Relaxed structures: VOF

The crystal structure of VOF was changed from R-3 to R-3m, Pnma or P21/c. The composition was held, and the atoms and the lattice relaxed within each structure's symmetry.

VOF (R-3), spin-polarized, relaxed in LDA (VASP):
{"group": "R-3", "cell": {"a": 8.904, "c": 8.042}, "sites": [["F", "18f", 0.0176, 0.2056, 0.8758], ["O", "18f", 0.018, 0.2065, 0.3862], ["V", "18f", 0.0207, 0.2411, 0.6355]]}

VOF (R-3m), spin-polarized, relaxed in LDA (VASP):
{"group": "R-3m", "cell": {"a": 3.327, "c": 17.142}, "sites": [["F", "6c", 0, 0, 0.372], ["O", "6c", 0, 0, 0.1244], ["V", "6c", 0, 0, 0.2408]]}

VOF (Pnma), spin-polarized, relaxed in LDA (VASP):
{"group": "Pnma", "cell": {"a": 6.947, "b": 3.177, "c": 5.071}, "sites": [["F", "4c", 0.1098, 0.25, 0.6206], ["O", "4c", 0.1297, 0.25, 0.1064], ["V", "4c", 0.1519, 0.75, 0.8703]]}

VOF (P21/c), spin-polarized, relaxed in LDA (VASP):
{"group": "P2_1/c", "cell": {"a": 4.98, "b": 4.782, "c": 4.951, "beta": 101.46}, "sites": [["F", "4e", 0.0483, 0.699, 0.8622], ["O", "4e", 0.4576, 0.2469, 0.9895], ["V", "4e", 0.3037, 0.5257, 0.206]]}
